Relaxed structures: W2MoSi6

In W2MoSi6, one Mo atom in 4 was replaced by V or Ta. All runs used one cell of 36 atoms, in which the atoms and the lattice relaxed.

V substituting for Mo in W2MoSi6 (C222), 1 in 4, relaxed in LDA (GPAW):
{"group": "F222", "cell": {"a": 9.109, "b": 13.027, "c": 15.805}, "sites": [["Mo", "4d", 0.25, 0.25, 0.75], ["Mo", "8f", 0, 0.2499, 0], ["Si", "8h", 0.25, 0.25, 0.0835], ["Si", "8h", 0.25, 0.25, 0.582], ["Si", "16k", 0.0029, 0.2497, 0.1696], ["Si", "16k", 0.123, 0.0832, 0.7095], ["Si", "16k", 0.1249, 0.0864, 0.2096], ["Si", "16k", 0.127, 0.0838, 0.0407], ["Si", "16k", 0.127, 0.0838, 0.5408], ["V", "4c", 0.25, 0.25, 0.25], ["W", "16k", 0.125, 0.0834, 0.3752], ["W", "16k", 0.1254, 0.0828, 0.8748]]}

Ta substituting for Mo in W2MoSi6 (C222), 1 in 4, relaxed in LDA (GPAW):
{"group": "F222", "cell": {"a": 9.156, "b": 13.067, "c": 15.849}, "sites": [["Mo", "4d", 0.25, 0.25, 0.75], ["Mo", "8f", 0, 0.249, 0], ["Si", "8h", 0.25, 0.25, 0.0813], ["Si", "8h", 0.25, 0.25, 0.582], ["Si", "16k", 0.0009, 0.249, 0.8319], ["Si", "16k", 0.1209, 0.0833, 0.2091], ["Si", "16k", 0.1237, 0.0834, 0.7089], ["Si", "16k", 0.1258, 0.0836, 0.5406], ["Si", "16k", 0.1276, 0.0836, 0.0403], ["Ta", "4c", 0.25, 0.25, 0.25], ["W", "16k", 0.1239, 0.0835, 0.3757], ["W", "16k", 0.1268, 0.0823, 0.8751]]}
